Relaxed structures: Ga5AlN6

One point defect at a time was put into Ga5AlN6: Ga vacancy (site 2 of 5); Ga vacancy (site 4 of 5). The perfect cell has 36 atoms. Its lattice was held, and the atoms relaxed.

A neutral Ga vacancy (site 2 of 5) in Ga5AlN6 (Cm), 36-atom cell, spin-polarized, relaxed in PBEsol (VASP):
35
Lattice="-1.9749 0 7.2651 -5.8407 -4.7547 -0.0016 5.8407 -4.7547 0.0016" pbc="T T T"
N 2.584 -6.344 0.729
N -3.26 -4.755 0.739
N 2.584 -3.166 0.729
N -0.174 -7.911 1.122
N -0.183 -4.755 1.127
N -0.174 -1.599 1.122
Ga 0.855 -6.317 1.61
Ga -5.018 -4.755 1.624
Ga 0.855 -3.192 1.61
Al -1.87 -7.902 2.019
Al -1.865 -4.755 2.026
Al -1.87 -1.608 2.019
N 4.051 -4.755 2.977
N -1.97 -6.329 3.078
N -1.97 -3.18 3.078
N 1.084 -6.474 3.486
N -4.675 -4.755 3.537
N 1.084 -3.036 3.486
Ga -3.662 -6.346 4.039
Ga -3.662 -3.163 4.039
Ga -0.556 -6.329 4.437
Ga -6.416 -4.755 4.45
Ga -0.556 -3.181 4.437
N -0.695 -7.919 5.555
N -0.696 -4.755 5.555
N -0.695 -1.591 5.555
N -3.4 -6.331 5.951
N -3.4 -3.178 5.951
N 2.471 -4.755 6.117
Ga -2.41 -7.909 6.448
Ga -2.41 -1.6 6.448
Ga -2.417 -4.755 6.473
Ga -5.119 -6.336 6.875
Ga 0.726 -4.755 6.868
Ga -5.119 -3.173 6.875
